Relaxed structures: InSbF6

A uniaxial stress strained InSbF6 along [100]. Positive strain is tensile. Indices refer to the conventional cell of the ordered crystal (C2/m). The atoms and the rest of the lattice relaxed, so that the only stress is the imposed one.

InSbF6 (C2/m), relaxed in PBEsol (VASP):
{"group": "C2/m", "cell": {"a": 10.077, "b": 6.027, "c": 5.817, "beta": 125.18}, "sites": [["F", "4i", 0.2444, 0, 0.1457], ["F", "8j", 0.0493, 0.2452, 0.2937], ["In", "2a", 0, 0, 0], ["Sb", "2d", 0, 0.5, 0.5]]}

InSbF6 (C2/m), -3% uniaxial strain along [100], relaxed in HSE06 (VASP):
{"group": "C2/m", "cell": {"a": 10.001, "b": 6.077, "c": 5.86, "beta": 123.81}, "sites": [["F", "4i", 0.2457, 0, 0.1618], ["F", "8j", 0.0401, 0.2435, 0.283], ["In", "2a", 0, 0, 0], ["Sb", "2d", 0, 0.5, 0.5]]}

InSbF6 (C2/m), -3% uniaxial strain along [100], relaxed in PBEsol (VASP):
{"group": "C2/m", "cell": {"a": 9.771, "b": 6.061, "c": 5.733, "beta": 123.66}, "sites": [["F", "4i", 0.247, 0, 0.1329], ["F", "8j", 0.055, 0.2441, 0.2976], ["In", "2a", 0, 0, 0], ["Sb", "2d", 0, 0.5, 0.5]]}

InSbF6 (C2/m), -3% uniaxial strain along [100], relaxed in r2SCAN (VASP):
{"group": "C2/m", "cell": {"a": 9.656, "b": 6.075, "c": 5.673, "beta": 123.35}, "sites": [["F", "4i", 0.2472, 0, 0.1219], ["F", "8j", 0.0594, 0.2432, 0.3013], ["In", "2a", 0, 0, 0], ["Sb", "2d", 0, 0.5, 0.5]]}

InSbF6 (C2/m), -1.5% uniaxial strain along [100], relaxed in HSE06 (VASP):
{"group": "C2/m", "cell": {"a": 10.156, "b": 6.063, "c": 5.909, "beta": 124.43}, "sites": [["F", "4i", 0.2449, 0, 0.174], ["F", "8j", 0.0344, 0.2439, 0.278], ["In", "2a", 0, 0, 0], ["Sb", "2d", 0, 0.5, 0.5]]}

InSbF6 (C2/m), -1.5% uniaxial strain along [100], relaxed in PBEsol (VASP):
{"group": "C2/m", "cell": {"a": 9.921, "b": 6.045, "c": 5.772, "beta": 124.43}, "sites": [["F", "4i", 0.2456, 0, 0.1386], ["F", "8j", 0.0525, 0.2447, 0.296], ["In", "2a", 0, 0, 0], ["Sb", "2d", 0, 0.5, 0.5]]}

InSbF6 (C2/m), -1.5% uniaxial strain along [100], relaxed in r2SCAN (VASP):
{"group": "C2/m", "cell": {"a": 9.805, "b": 6.059, "c": 5.705, "beta": 124.17}, "sites": [["F", "4i", 0.2455, 0, 0.1263], ["F", "8j", 0.0577, 0.2439, 0.3006], ["In", "2a", 0, 0, 0], ["Sb", "2d", 0, 0.5, 0.5]]}

InSbF6 (C2/m), +1.5% uniaxial strain along [100], relaxed in HSE06 (VASP):
{"group": "C2/m", "cell": {"a": 10.341, "b": 6.027, "c": 6.01, "beta": 124.8}, "sites": [["F", "4i", 0.2439, 0, 0.2846], ["F", "8j", 0.021, 0.2446, 0.7766], ["In", "2a", 0, 0, 0], ["Sb", "2d", 0, 0.5, 0.5]]}

InSbF6 (C2/m), +1.5% uniaxial strain along [100], relaxed in PBEsol (VASP):
{"group": "C2/m", "cell": {"a": 10.062, "b": 6.01, "c": 5.857, "beta": 124.62}, "sites": [["F", "4i", 0.2434, 0, 0.3347], ["F", "8j", 0.0466, 0.2456, 0.8015], ["In", "2a", 0, 0, 0], ["Sb", "2d", 0, 0.5, 0.5]]}

InSbF6 (C2/m), +1.5% uniaxial strain along [100], relaxed in r2SCAN (VASP):
{"group": "C2/m", "cell": {"a": 9.959, "b": 6.021, "c": 5.781, "beta": 124.6}, "sites": [["F", "4i", 0.2427, 0, 0.3494], ["F", "8j", 0.054, 0.2452, 0.8095], ["In", "2a", 0, 0, 0], ["Sb", "2d", 0, 0.5, 0.5]]}

InSbF6 (C2/m), +3% uniaxial strain along [100], relaxed in HSE06 (VASP):
{"group": "C2/m", "cell": {"a": 10.308, "b": 6.011, "c": 6.051, "beta": 124.11}, "sites": [["F", "4i", 0.2437, 0, 0.2703], ["F", "8j", 0.0147, 0.2449, 0.7702], ["In", "2a", 0, 0, 0], ["Sb", "2d", 0, 0.5, 0.5]]}

InSbF6 (C2/m), +3% uniaxial strain along [100], relaxed in PBEsol (VASP):
{"group": "C2/m", "cell": {"a": 10.048, "b": 5.993, "c": 5.902, "beta": 124.0}, "sites": [["F", "4i", 0.2428, 0, 0.3252], ["F", "8j", 0.043, 0.246, 0.7973], ["In", "2a", 0, 0, 0], ["Sb", "2d", 0, 0.5, 0.5]]}

InSbF6 (C2/m), +3% uniaxial strain along [100], relaxed in r2SCAN (VASP):
{"group": "C2/m", "cell": {"a": 9.929, "b": 6.003, "c": 5.822, "beta": 123.92}, "sites": [["F", "4i", 0.2417, 0, 0.3413], ["F", "8j", 0.0516, 0.2457, 0.8063], ["In", "2a", 0, 0, 0], ["Sb", "2d", 0, 0.5, 0.5]]}

InSbF6 (C2/m), +3% uniaxial strain along [100], other dimensions held, relaxed in HSE06 (VASP):
{"group": "C2/m", "cell": {"a": 10.361, "b": 6.041, "c": 6.016, "beta": 123.98}, "sites": [["F", "4i", 0.2439, 0, 0.2621], ["F", "8j", 0.0105, 0.2445, 0.7658], ["In", "2a", 0, 0, 0], ["Sb", "2d", 0, 0.5, 0.5]]}

InSbF6 (C2/m), +3% uniaxial strain along [100], other dimensions held, relaxed in PBEsol (VASP):
{"group": "C2/m", "cell": {"a": 10.121, "b": 6.027, "c": 5.873, "beta": 123.94}, "sites": [["F", "4i", 0.2434, 0, 0.3183], ["F", "8j", 0.0396, 0.2455, 0.7938], ["In", "2a", 0, 0, 0], ["Sb", "2d", 0, 0.5, 0.5]]}

InSbF6 (C2/m), +3% uniaxial strain along [100], other dimensions held, relaxed in r2SCAN (VASP):
{"group": "C2/m", "cell": {"a": 10.027, "b": 6.039, "c": 5.8, "beta": 123.97}, "sites": [["F", "4i", 0.2425, 0, 0.3341], ["F", "8j", 0.0479, 0.2449, 0.8025], ["In", "2a", 0, 0, 0], ["Sb", "2d", 0, 0.5, 0.5]]}
